Computed properties of Zn4Al3GaAs4O4 (P1)

Zn4Al3GaAs4O4 was built from MgGaNO (Pca21) by replacing N by As, then replacing 75% of the Ga by Al in an ordered pattern, then replacing Mg by Zn.

Method
Structure relaxed by r2SCAN in a DFT program. Relaxed separately: the hybrid HSE06 and PBEsol.

Computing times, on virtual CPUs of a shared Intel Xeon server
Method | k-points | One run
r2SCAN | 4×4×4 | 3.9 min on 1 CPU
PBEsol | 4×4×4 | 2 min on 1 CPU
DD-r2SCANH+SOC | 2×2×2 | 4.9 min on 4 CPUs
HSE06 | 3×3×3 | 3.4 min on 2 CPUs
One run is the wall time to compute the 16-atom cell from scratch, at fixed geometry with those k-points, plus any analysis of its bands, orbitals and charges, which differs between methods. One run of DD-r2SCANH+SOC leaves out the run for its permittivity. Semilocal runs correct the energies, forces and stresses of HSE06 for a coarse k-mesh, and a single run's time leaves them out.

The HSE06 k-mesh is coarse, which can put its gap about 0.05 eV off.

Properties
Property | Method and value
Band gap (eV) | r2SCAN gives 0.99, HSE06 gives 1.36, PBEsol gives 0.47
Formation energy (eV/atom) | r2SCAN gives −1.081, HSE06 gives −1.036, PBEsol gives −0.929
Volume per atom (Å³) | r2SCAN gives 16.46, HSE06 gives 16.58, PBEsol gives 16.29
Bulk modulus (GPa) | PBEsol gives 86

In r2SCAN the gap is indirect; the valence edge is mainly As p.

Stability
At 0 K, r2SCAN finds no imaginary vibration at the zone centre.

Structure
The crystal is triclinic (P1). Its primitive cell in POSCAR format:
Zn4Al3GaAs4O4
1.0
6.1865 -0.0016 -0.0003
-0.002 7.1316 -0.0065
-0.0003 -0.0053 5.9693
As O Zn Al Ga
4 4 4 3 1
Direct
0.0786 0.6479 0.643
0.9239 0.3519 0.1354
0.4239 0.6472 0.1419
0.5737 0.3528 0.642
0.0864 0.1041 0.6121
0.9173 0.8884 0.1123
0.4173 0.111 0.1117
0.5843 0.8887 0.6128
0.1099 0.0983 0.9588
0.8922 0.9013 0.4652
0.3881 0.0991 0.4645
0.6096 0.9004 0.965
0.0452 0.6685 0.0443
0.4569 0.669 0.5428
0.544 0.3313 0.0439
0.9487 0.3401 0.535